Orthorhombic SnCGeSi5 from first principles

This crystal was built from Sn2GeSi5 (Pmm2; itself made from Si by substitution) by replacing 50% of the Sn by C in an ordered pattern.

Our DFT code relaxed the cell in r2SCAN, with our DFT code's soft PAW datasets, plane waves to 500 eV, Gaussian smearing of 0.1 eV. A copy was also relaxed with the hybrid HSE06 (our DFT code) and PBEsol (our DFT code).

Computing times, on virtual CPUs of a shared AMD EPYC server
Method | k-points | One run
r2SCAN (our DFT code) | 9×4×6 | 77 s on 1 CPU
r2SCAN (VASP) | 9×4×6 | not given
PBEsol (our DFT code) | 9×4×6 | 47 s on 1 CPU
LAK (VASP) | 9×4×6 | not given
mBEEF (VASP) | 9×4×6 | not given
HSE06 (our DFT code) | 9×4×6 | 70 s on 4 CPUs
HISS (our DFT code) | 9×4×6 | 74 s on 4 CPUs
One run is the wall time to compute the 8-atom cell from scratch, at fixed geometry with those k-points, plus any analysis of its bands, orbitals and charges, which differs between methods.

The formation energy's elemental references include diamond-cubic C. The hardness isn't simulated, but is estimated as 0.151 times the shear modulus, by Teter's empirical rule. In tests on known covalent crystals, that was typically within 20% of the measured hardness, and at times 50% off. It leaves out the hardening of real samples by alloying, dopants and other defects. HSE06 tends to make a metal's bands too wide and its moments too large, so a GGA is often nearer to measurement.

data_SnCGeSi5
_symmetry_space_group_name_H-M 'Pmm2'
_symmetry_Int_Tables_number 25
_cell_length_a 3.776
_cell_length_b 7.606
_cell_length_c 5.326
_cell_angle_alpha 90
_cell_angle_beta 90
_cell_angle_gamma 90
loop_
_atom_site_label
_atom_site_fract_x
_atom_site_fract_y
_atom_site_fract_z
Si1 0 0.2159 0.2347
Si2 0.5 0.2062 0.976
Si3 0.5 0.5 0.7873
Ge1 0 0 0.5572
C1 0.5 0 0.7624
Sn1 0 0.5 0.4717

At 0 K, r2SCAN finds no imaginary vibration at the zone centre. In r2SCAN it is unstable against its elements.

Formation energy (eV/atom): r2SCAN gives 0.294, HSE06 gives 0.312, PBEsol gives 0.275
Volume per atom (Å³): r2SCAN gives 19.12, HSE06 gives 19.01, PBEsol gives 18.90
Bulk modulus (GPa): HSE06 gives 94, PBEsol gives 90
Vickers hardness estimate (GPa): HSE06 gives 9.7, PBEsol gives 7.9

It has no band gap in r2SCAN. It has none in HSE06 or HISS either.